Magnetic moments of Mn2In2Al (Cmce)

The starting structure is that of V2GaSn2 (Cmce), with V replaced by Mn, Sn replaced by In, and Ga replaced by Al.

Method
VASP relaxed the atoms and the lattice in PBE, with PBE PAW potentials (Al, Mn_pv, In_d), a 520 eV cutoff, Gaussian smearing of 0.1 eV and 5×5×4 k-points along the computed cell's own vectors. The spins are collinear and spin–orbit coupling is left out, so no moment has an orbital part. An atom's moment is the part within a sphere round it, so the atoms' moments needn't add up to the cell's. In a test, such moments on V to Ni lay typically 0.2 to 0.4 μB from measured ordered moments. In a test, a search of spin orders like the one below ended with antiparallel spins for three in four known antiferromagnets, and with parallel ones for seven in eight ferromagnets.

Computing times, on virtual CPUs of a shared server
Method | k-points | Work | Runs | Total CPU time
PBE (VASP) | 5×5×4 | 1 cell of 20 atoms, relaxed | 5 | 9.3 h
A total includes any relaxation, mostly from another method's geometry, and further runs for band edges, spin states, other properties or references, whose cells and meshes can differ.

The PBE formation energy is against the pure elements, each relaxed by the same method, and has no fitted corrections. In a test on known compounds, such values lay typically 0.05 eV per atom from measured enthalpies, and over 0.18 in one case of ten.

Results
Net spin moment of the 20-atom cell: PBE gives 20.60 μB
Formation energy: PBE gives 0.034 eV/atom
Volume: PBE gives 17.47 Å³ per atom

In PBE the state given has parallel spins, and no gap or one of under 0.1 eV. Its spins started with sizes of 4 μB on Mn. The crystal was first relaxed from a start with parallel spins, and two other patterns of signs were then tried at that geometry. The first state is the one given. The nearest other had antiparallel spins that cancel, and lay 19 meV per atom of Mn above it. An order that wasn't tried may lie lower. The relaxation kept the symmetry of the atoms and their starting spins. Any distortions of under 0.02 Å were then averaged out.

As the formation energy is positive, the crystal is unstable against its elements in this method.

Structure
The crystal is orthorhombic, Cmce (No. 64), with a = 5.554 Å, b = 18.624 Å, c = 6.755 Å. These and the sites are of the conventional cell, and the computed one has 20 atoms.

Element | Site | Position | Spin moment in PBE (μB)
Al | 8e | 1/4, 0.0190, 1/4 | −0.06
Mn | 8f | 0, 0.4287, 0.4695 | 2.53
Mn | 8e | 1/4, 0.1576, 1/4 | 2.85
In | 8f | 0, 0.2774, 0.4284 | −0.08
In | 8f | 0, 0.3910, 0.0737 | −0.08